Computed properties of NbZrMo4 (F-43m)

NbZrMo4 was modelled from HfZrCo4 (F-43m) by replacing Co by Mo, then replacing Hf by Nb.

Method
The geometry is from r2SCAN (our DFT code, 500 eV cutoff) under symmetry constraints. Single-point runs followed with PBEsol+SOC (GPAW). Values from the hybrid HSE06 (our DFT code) and PBEsol (our DFT code) follow a separate relaxation.

Computing times, on virtual CPUs of a shared AMD EPYC server
Method | k-points | One run
r2SCAN (our DFT code) | 8×8×8 | 27 s on 1 CPU
PBEsol (our DFT code) | 8×8×8 | 17 s on 1 CPU
PBEsol+SOC (GPAW) | 8×8×8 | not given
MS2 (VASP) | 8×8×8 | not given
HSE06 (our DFT code) | 7×7×7 | 46 s on 4 CPUs
One run is the wall time to compute the 6-atom cell from scratch, at fixed geometry with those k-points, plus any analysis of its bands, orbitals and charges, which differs between methods.

HSE06 tends to make a metal's bands too wide and its moments too large, so a GGA is often nearer to measurement. The density of states is a broadened average over interpolated bands, and can be 20% or more from the value at the Fermi level itself.

Structure
Cubic, F-43m (No. 216), with a = 7.513 Å
Mo 16e (0.125, 0.125, 0.625)
Zr 4c (1/4, 1/4, 1/4)
Nb 4a (0, 0, 0)

Properties
Property | Method and value
Formation energy (eV/atom) | r2SCAN gives −0.031, HSE06 gives −0.035, PBEsol gives −0.019
Volume per atom (Å³) | r2SCAN gives 17.67, HSE06 gives 17.44, PBEsol gives 17.28
Bulk modulus (GPa) | HSE06 gives 227, PBEsol gives 220
Density of states at E_F (states/eV per atom) | r2SCAN gives 0.62, HSE06 gives 0.45, PBEsol gives 0.73, PBEsol+SOC gives 0.74
Shear modulus (GPa) | PBEsol gives 56
Debye temperature from elasticity (K) | PBEsol gives 323
Highest phonon at Γ (cm⁻¹) | r2SCAN gives 343, HSE06 gives 351, PBEsol gives 352

It has no band gap in r2SCAN, and the states at the Fermi level are mainly Mo d. It has none in HSE06 either. The machine-learned potential MACE-MPA-0 disagrees on the highest TO phonon at Γ, giving 224 cm⁻¹.

Stability
At 0 K, r2SCAN finds no imaginary vibration at the zone centre.